HfWS2Te2 (P2/m)

HfWS2Te2 was derived from HfSnS2Te2 (P2/m; itself made from HfS2 by substitution) by replacing Sn by W.

How was it computed?
We optimised the atoms and lattice with plane-wave r2SCAN+rVV10 in VASP, keeping the symmetry. For comparison we relaxed it with rev-vdW-DF2 (VASP).

Computing times, on virtual CPUs of a shared Intel Xeon server
Method | k-points | One run
r2SCAN+rVV10 (VASP) | 6×9×5 | 4.4 min on 1 CPU
rev-vdW-DF2 (VASP) | 6×9×5 | 2 min on 1 CPU
r2SCAN (VASP) | 6×9×5 | 4.3 min on 1 CPU
HSEsol (VASP) | 3×5×3 | 98 s on 12 CPUs
One run is the wall time to compute the 6-atom cell from scratch, at fixed geometry with those k-points, plus any analysis of its bands, orbitals and charges, which differs between methods.

A machine-learned potential finds that this structure, once disturbed, distorts and gains at least 26 meV per atom. The formation energy's elemental references include the S8 molecule. The density of states is a broadened average over interpolated bands, and can be 20% or more from the value at the Fermi level itself.

Where are the atoms?
Monoclinic, P2/m (No. 10), with a = 6.132 Å, b = 3.517 Å, c = 6.650 Å, β = 96.4°
S 2n (0.685, 1/2, 0.210)
W 1d (1/2, 0, 0)
Te 2m (0.214, 0, 0.296)
Hf 1b (0, 1/2, 0)

What does the calculation predict?
Method | Formation energy (eV/atom) | Volume per atom (Å³) | Density of states at E_F (states/eV per atom)
r2SCAN+rVV10 | −0.737 | 23.76 | 0.51
rev-vdW-DF2 | −0.685 | 23.09 | 0.59

It has no band gap in r2SCAN+rVV10.